Relaxed structures: Ru2CoNi2Al3

One point defect at a time was put into Ru2CoNi2Al3: Ru-on-Al antisite (site 2 of 3); Ru vacancy (14-fold site); Ru vacancy (8-fold site). The perfect cell has 32 atoms. Its lattice was held, and the atoms relaxed.

Ru2CoNi2Al3 (R3m), spin-polarized, relaxed in r2SCAN:
{"group": "R3m", "cell": {"a": 4.123, "c": 20.213}, "sites": [["Al", "3a", 0, 0, 0.1255], ["Al", "3a", 0, 0, 0.375], ["Al", "3a", 0, 0, 0.6245], ["Co", "3a", 0, 0, 0.8757], ["Ni", "3a", 0, 0, 0.0003], ["Ni", "3a", 0, 0, 0.4997], ["Ru", "3a", 0, 0, 0.2491], ["Ru", "3a", 0, 0, 0.7503]]}

A neutral Ru-on-Al antisite (site 2 of 3) in Ru2CoNi2Al3 (R3m), 32-atom cell, spin-polarized, relaxed in r2SCAN:
{"group": "R3m", "cell": {"a": 8.245, "c": 20.213}, "sites": [["Al", "3a", 0, 0, 0.3775], ["Al", "3a", 0, 0, 0.6241], ["Al", "9b", 0.0003, 0.5002, 0.1248], ["Al", "9b", 0.0031, 0.5015, 0.624], ["Al", "9b", 0.1669, 0.3338, 0.7083], ["Co", "3a", 0, 0, 0.8763], ["Co", "9b", 0.0098, 0.5049, 0.8742], ["Ni", "3a", 0, 0, 0.4988], ["Ni", "3a", 0, 0, 0.9999], ["Ni", "9b", 0.0023, 0.5011, 0.9999], ["Ni", "9b", 0.0113, 0.5056, 0.5001], ["Ru", "3a", 0, 0, 0.1306], ["Ru", "3a", 0, 0, 0.2552], ["Ru", "3a", 0, 0, 0.7495], ["Ru", "9b", 0.0027, 0.5014, 0.2484], ["Ru", "9b", 0.1669, 0.3339, 0.083]]}

A neutral Ru-on-Al antisite (site 2 of 3) in Ru2CoNi2Al3 (R3m), 32-atom cell, spin-polarized, relaxed in PBEsol:
{"group": "R3m", "cell": {"a": 8.188, "c": 20.144}, "sites": [["Al", "3a", 0, 0, 0.3756], ["Al", "3a", 0, 0, 0.6211], ["Al", "9b", 0.1668, 0.3337, 0.9592], ["Al", "9b", 0.1673, 0.3347, 0.2078], ["Al", "9b", 0.1697, 0.3394, 0.7109], ["Co", "3a", 0, 0, 0.1224], ["Co", "9b", 0.174, 0.348, 0.4591], ["Ni", "3a", 0, 0, 0.4996], ["Ni", "3a", 0, 0, 0.9977], ["Ni", "9b", 0.1681, 0.3361, 0.3335], ["Ni", "9b", 0.1722, 0.3444, 0.8351], ["Ru", "3a", 0, 0, 0.2492], ["Ru", "3a", 0, 0, 0.7431], ["Ru", "3a", 0, 0, 0.8666], ["Ru", "9b", 0.1678, 0.3356, 0.5834], ["Ru", "9b", 0.1683, 0.3366, 0.0858]]}

A neutral Ru vacancy (14-fold site) in Ru2CoNi2Al3 (R3m), 32-atom cell, spin-polarized, relaxed in r2SCAN:
{"group": "R3m", "cell": {"a": 8.245, "c": 20.213}, "sites": [["Al", "3a", 0, 0, 0.1242], ["Al", "3a", 0, 0, 0.3743], ["Al", "3a", 0, 0, 0.6264], ["Al", "9b", 0.002, 0.501, 0.6244], ["Al", "9b", 0.0032, 0.5016, 0.3756], ["Al", "9b", 0.1735, 0.3471, 0.4588], ["Co", "3a", 0, 0, 0.8688], ["Co", "9b", 0.0008, 0.5004, 0.8758], ["Ni", "3a", 0, 0, 0.0002], ["Ni", "3a", 0, 0, 0.4998], ["Ni", "9b", 0.0026, 0.5013, 0.9999], ["Ni", "9b", 0.169, 0.3379, 0.8338], ["Ru", "3a", 0, 0, 0.2482], ["Ru", "9b", 0.002, 0.501, 0.2499], ["Ru", "9b", 0.1674, 0.3349, 0.0841]]}

A neutral Ru vacancy (14-fold site) in Ru2CoNi2Al3 (R3m), 32-atom cell, spin-polarized, relaxed in PBEsol:
{"group": "R3m", "cell": {"a": 8.188, "c": 20.144}, "sites": [["Al", "3a", 0, 0, 0.3749], ["Al", "3a", 0, 0, 0.6259], ["Al", "3a", 0, 0, 0.8751], ["Al", "9b", 0.001, 0.5005, 0.3762], ["Al", "9b", 0.0174, 0.5087, 0.8745], ["Al", "9b", 0.1686, 0.3372, 0.9579], ["Co", "3a", 0, 0, 0.1281], ["Co", "9b", 0.0015, 0.5007, 0.1236], ["Ni", "3a", 0, 0, 0.0009], ["Ni", "3a", 0, 0, 0.5013], ["Ni", "9b", 0.0046, 0.5023, 0.4995], ["Ni", "9b", 0.1678, 0.3357, 0.3329], ["Ru", "3a", 0, 0, 0.7528], ["Ru", "9b", 0.0015, 0.5007, 0.2482], ["Ru", "9b", 0.1675, 0.3349, 0.0846]]}

A neutral Ru vacancy (8-fold site) in Ru2CoNi2Al3 (R3m), 32-atom cell, spin-polarized, relaxed in r2SCAN:
{"group": "R3m", "cell": {"a": 8.245, "c": 20.213}, "sites": [["Al", "3a", 0, 0, 0.1338], ["Al", "3a", 0, 0, 0.3755], ["Al", "3a", 0, 0, 0.6244], ["Al", "9b", 0.0006, 0.5003, 0.3745], ["Al", "9b", 0.0037, 0.5019, 0.1259], ["Al", "9b", 0.1762, 0.3524, 0.9541], ["Co", "3a", 0, 0, 0.8761], ["Co", "9b", 0.0126, 0.5063, 0.8773], ["Ni", "3a", 0, 0, 0.5008], ["Ni", "3a", 0, 0, 0.9996], ["Ni", "9b", 0.0051, 0.5025, 0.4981], ["Ni", "9b", 0.168, 0.336, 0.3345], ["Ru", "3a", 0, 0, 0.7516], ["Ru", "9b", 0.0014, 0.5007, 0.7493], ["Ru", "9b", 0.168, 0.3361, 0.5828]]}

A neutral Ru vacancy (8-fold site) in Ru2CoNi2Al3 (R3m), 32-atom cell, spin-polarized, relaxed in PBEsol:
{"group": "R3m", "cell": {"a": 8.188, "c": 20.144}, "sites": [["Al", "3a", 0, 0, 0.3757], ["Al", "3a", 0, 0, 0.6234], ["Al", "3a", 0, 0, 0.8559], ["Al", "9b", 0.0007, 0.5003, 0.6261], ["Al", "9b", 0.0297, 0.5149, 0.3817], ["Al", "9b", 0.1685, 0.3371, 0.2072], ["Co", "3a", 0, 0, 0.123], ["Co", "9b", 0.1704, 0.3409, 0.4566], ["Ni", "3a", 0, 0, 0.0009], ["Ni", "3a", 0, 0, 0.4987], ["Ni", "9b", 0.0036, 0.5018, 0.9987], ["Ni", "9b", 0.1696, 0.3392, 0.836], ["Ru", "3a", 0, 0, 0.2478], ["Ru", "9b", 0.0034, 0.5017, 0.7512], ["Ru", "9b", 0.1691, 0.3381, 0.5835]]}
